Orthorhombic NaCuCr2F8 from first principles

This crystal was modelled from LiCrF4 (P2/m; itself made from NiF2 by substitution) by replacing 50% of the Li by Na in an ordered pattern, then replacing Li by Cu.

How was it computed?
Structure relaxed by PBEsol in a DFT program. Relaxed separately: the machine-learned potential PET-OMat-S.

Computing times, on virtual CPUs of a shared Intel Xeon (Granite Rapids) server
Method | k-points | One run
PBEsol | 7×7×7 | 3.4 min on 2 CPUs
PET-OMat-S | n/a | under 1 s on 1 CPU
One run is the wall time to compute the 12-atom cell from scratch, at fixed geometry with those k-points, plus any analysis of its bands, orbitals and charges, which differs between methods.

Bulk NaCuCr2F8 was computed with parallel spins. At its relaxed geometry under PBEsol, the lower of two antiparallel starts ends within 15 meV per magnetic atom, so the true order is left open.

Where are the atoms?
The crystal is orthorhombic (Immm). Its primitive cell in extended XYZ format, in Å:
12
Lattice="-3.3616 -3.6158 -3.0548 3.3616 -3.6158 3.0548 -3.3616 3.6158 3.0548" pbc="T T T"
Na -3.362 0 1.527
Cu 0 -3.616 1.527
F 1.47 -3.616 2.97
F -1.892 0 3.14
F 0 -1.24 4.582
F 0 -1.221 1.527
F -1.47 -3.616 2.97
F -1.47 -3.616 0.085
F -3.362 -2.375 1.527
F -3.362 -2.394 -1.527
Cr 0 0 6.093
Cr 0 0 3.071

What is known of its stability?
At 0 K, PET-OMat-S finds no imaginary vibration at the zone centre.

What does the calculation predict?
Property | PBEsol | PET-OMat-S
Band gap (eV) | 0.02 | n/a
Formation energy (eV/atom) | −2.325 | n/a
Spin moment per atom (μB) | 0.50 | n/a
Volume per atom (Å³) | 12.38 | 13.25
Bulk modulus (GPa) | n/a | 52

The PBEsol gap is so narrow that the bands may be crossed or inverted.